Relaxed structures: Au3Cu4Si

Hydrostatic pressure was applied to Au3Cu4Si. The atoms and the lattice relaxed at each pressure.

Au3Cu4Si (P4/mmm), relaxed in PBEsol (VASP):
{"group": "P4/mmm", "cell": {"a": 2.779, "c": 14.297}, "sites": [["Au", "1c", 0.5, 0.5, 0], ["Au", "2h", 0.5, 0.5, 0.2565], ["Cu", "2g", 0, 0, 0.1285], ["Cu", "2g", 0, 0, 0.3908], ["Si", "1d", 0.5, 0.5, 0.5]]}

Au3Cu4Si (P4/mmm), at 3 GPa, relaxed in r2SCAN (VASP):
{"group": "P4/mmm", "cell": {"a": 2.785, "c": 14.245}, "sites": [["Au", "1c", 0.5, 0.5, 0], ["Au", "2h", 0.5, 0.5, 0.2573], ["Cu", "2g", 0, 0, 0.1289], ["Cu", "2g", 0, 0, 0.3928], ["Si", "1d", 0.5, 0.5, 0.5]]}

Au3Cu4Si (P4/mmm), at 3 GPa, relaxed in PBEsol (VASP):
{"group": "P4/mmm", "cell": {"a": 2.765, "c": 14.183}, "sites": [["Au", "1c", 0.5, 0.5, 0], ["Au", "2h", 0.5, 0.5, 0.2568], ["Cu", "2g", 0, 0, 0.1286], ["Cu", "2g", 0, 0, 0.3911], ["Si", "1d", 0.5, 0.5, 0.5]]}

Au3Cu4Si (P4/mmm), at 6 GPa, relaxed in r2SCAN (VASP):
{"group": "P4/mmm", "cell": {"a": 2.768, "c": 14.184}, "sites": [["Au", "1c", 0.5, 0.5, 0], ["Au", "2h", 0.5, 0.5, 0.2575], ["Cu", "2g", 0, 0, 0.129], ["Cu", "2g", 0, 0, 0.3928], ["Si", "1d", 0.5, 0.5, 0.5]]}

Au3Cu4Si (P4/mmm), at 6 GPa, relaxed in PBEsol (VASP):
{"group": "P4/mmm", "cell": {"a": 2.749, "c": 14.131}, "sites": [["Au", "1c", 0.5, 0.5, 0], ["Au", "2h", 0.5, 0.5, 0.257], ["Cu", "2g", 0, 0, 0.1287], ["Cu", "2g", 0, 0, 0.3912], ["Si", "1d", 0.5, 0.5, 0.5]]}

Au3Cu4Si (P4/mmm), at 9 GPa, relaxed in r2SCAN (VASP) (doubtful):
{"group": "P4/mmm", "cell": {"a": 2.792, "c": 13.697}, "sites": [["Au", "1c", 0.5, 0.5, 0], ["Au", "2h", 0.5, 0.5, 0.2589], ["Cu", "2g", 0, 0, 0.1296], ["Cu", "2g", 0, 0, 0.3945], ["Si", "1d", 0.5, 0.5, 0.5]]}

Au3Cu4Si (P4/mmm), at 9 GPa, relaxed in PBEsol (VASP):
{"group": "P4/mmm", "cell": {"a": 2.747, "c": 13.93}, "sites": [["Au", "1c", 0.5, 0.5, 0], ["Au", "2h", 0.5, 0.5, 0.2575], ["Cu", "2g", 0, 0, 0.1289], ["Cu", "2g", 0, 0, 0.3918], ["Si", "1d", 0.5, 0.5, 0.5]]}
